Relaxed structures: NiAu4Ag

Films of NiAu4Ag were cut with (110) or (101) faces. Each has the bulk's composition, and bare surfaces. The in-plane lattice was held at the bulk's, and all atoms relaxed.

The (110) surface of NiAu4Ag (P4/mmm), 8.1 Å film, relaxed in r2SCAN:
24
Lattice="11.5843 0 0 0 4.1057 0 0 0 19.0889" pbc="T T F"
Ag 5.792 0 6.423
Au 1.615 0 6.451
Au 9.969 0 6.451
Au 3.67 2.053 6.503
Au 7.914 2.053 6.503
Ni 0 2.053 6.625
Ni 0 0 8.487
Au 3.775 0 8.503
Au 7.809 0 8.503
Ag 5.792 2.053 8.469
Au 1.678 2.053 8.553
Au 9.906 2.053 8.553
Au 1.678 0 10.536
Au 9.906 0 10.536
Ag 5.792 0 10.62
Ni 0 2.053 10.602
Au 3.775 2.053 10.586
Au 7.809 2.053 10.586
Ni 0 0 12.464
Au 3.67 0 12.585
Au 7.914 0 12.585
Au 1.615 2.053 12.638
Au 9.969 2.053 12.638
Ag 5.792 2.053 12.666

The (110) surface of NiAu4Ag (P4/mmm), 8.1 Å film, relaxed in PBEsol:
24
Lattice="11.512 0 0 0 4.0596 0 0 0 19.0889" pbc="T T F"
Au 1.633 0 6.498
Ag 5.756 0 6.455
Au 9.879 0 6.498
Au 3.664 2.03 6.526
Au 7.848 2.03 6.526
Ni 0 2.03 6.671
Ni 0 0 8.508
Au 3.76 0 8.51
Au 7.752 0 8.51
Ag 5.756 2.03 8.485
Au 1.695 2.03 8.561
Au 9.817 2.03 8.561
Au 1.695 0 10.528
Au 9.817 0 10.528
Ag 5.756 0 10.604
Ni 0 2.03 10.581
Au 3.76 2.03 10.579
Au 7.752 2.03 10.579
Ni 0 0 12.418
Au 3.664 0 12.563
Au 7.848 0 12.563
Au 1.633 2.03 12.591
Ag 5.756 2.03 12.634
Au 9.879 2.03 12.591

The (110) surface of NiAu4Ag (P4/mmm), 8.1 Å film, relaxed in r2SCAN+rVV10:
24
Lattice="11.51 0 0 0 4.0837 0 0 0 19.0889" pbc="T T F"
Ag 5.755 0 6.429
Au 1.615 0 6.461
Au 9.895 0 6.461
Au 3.655 2.042 6.508
Au 7.855 2.042 6.508
Ni 0 2.042 6.628
Ni 0 0 8.49
Au 3.751 0 8.508
Au 7.759 0 8.508
Ag 5.755 2.042 8.477
Au 1.671 2.042 8.555
Au 9.839 2.042 8.555
Au 1.671 0 10.534
Au 9.839 0 10.534
Ag 5.755 0 10.612
Ni 0 2.042 10.599
Au 3.751 2.042 10.581
Au 7.759 2.042 10.581
Ni 0 0 12.461
Au 3.655 0 12.581
Au 7.855 0 12.581
Au 1.615 2.042 12.628
Au 9.895 2.042 12.628
Ag 5.755 2.042 12.66

The (101) surface of NiAu4Ag (P4/mmm), 11.1 Å film, relaxed in r2SCAN:
24
Lattice="11.9425 0 0 0 2.9032 0 0 0 23.3382" pbc="T T F"
Au 1.203 1.452 6.503
Au 7.6 0 6.62
Ag 5.306 1.452 7.345
Ni 11.369 0 7.68
Au 3.029 0 8.16
Au 9.351 1.452 8.312
Au 6.976 0 9.385
Au 0.765 1.452 9.392
Ni 10.614 0 10.158
Ag 4.541 1.452 10.156
Au 8.7 1.452 11.241
Au 2.313 0 11.271
Au 6.134 0 12.067
Au 11.69 1.452 12.098
Ni 9.776 0 13.18
Ag 3.906 1.452 13.182
Au 7.682 1.452 13.946
Au 1.471 0 13.953
Au 11.038 1.452 15.027
Au 5.419 0 15.178
Ni 9.021 0 15.658
Ag 3.141 1.452 15.993
Au 0.847 0 16.718
Au 7.244 1.452 16.835

The (101) surface of NiAu4Ag (P4/mmm), 11.1 Å film, relaxed in PBEsol:
24
Lattice="11.8645 0 0 0 2.8706 0 0 0 23.3382" pbc="T T F"
Au 1.2 1.435 6.574
Au 7.518 0 6.669
Ag 5.248 1.435 7.413
Ni 11.252 0 7.708
Au 2.989 0 8.235
Au 9.24 1.435 8.363
Au 6.9 0 9.404
Au 0.738 1.435 9.405
Ni 10.523 0 10.189
Ag 4.512 1.435 10.193
Au 8.603 1.435 11.245
Au 2.29 0 11.259
Au 6.102 0 12.079
Au 11.653 1.435 12.093
Ni 9.733 0 13.149
Ag 3.88 1.435 13.145
Au 1.492 0 13.934
Au 7.654 1.435 13.933
Au 11.017 1.435 14.975
Au 5.403 0 15.103
Ni 9.005 0 15.63
Ag 3.144 1.435 15.926
Au 0.874 0 16.669
Au 7.192 1.435 16.764

The (101) surface of NiAu4Ag (P4/mmm), 11.1 Å film, relaxed in r2SCAN+rVV10:
24
Lattice="11.8666 0 0 0 2.8876 0 0 0 23.3382" pbc="T T F"
Au 1.208 1.444 6.525
Au 7.553 0 6.637
Ag 5.265 1.444 7.368
Ni 11.281 0 7.676
Au 3.003 0 8.203
Au 9.279 1.444 8.341
Au 6.919 0 9.392
Au 0.743 1.444 9.391
Ni 10.538 0 10.175
Ag 4.516 1.444 10.176
Au 8.627 1.444 11.244
Au 2.29 0 11.262
Au 6.103 0 12.076
Au 11.633 1.444 12.095
Ni 9.722 0 13.163
Ag 3.877 1.444 13.162
Au 1.475 0 13.946
Au 7.65 1.444 13.948
Au 10.981 1.444 14.997
Au 5.39 0 15.135
Ni 8.979 0 15.662
Ag 3.129 1.444 15.97
Au 0.84 0 16.702
Au 7.186 1.444 16.813
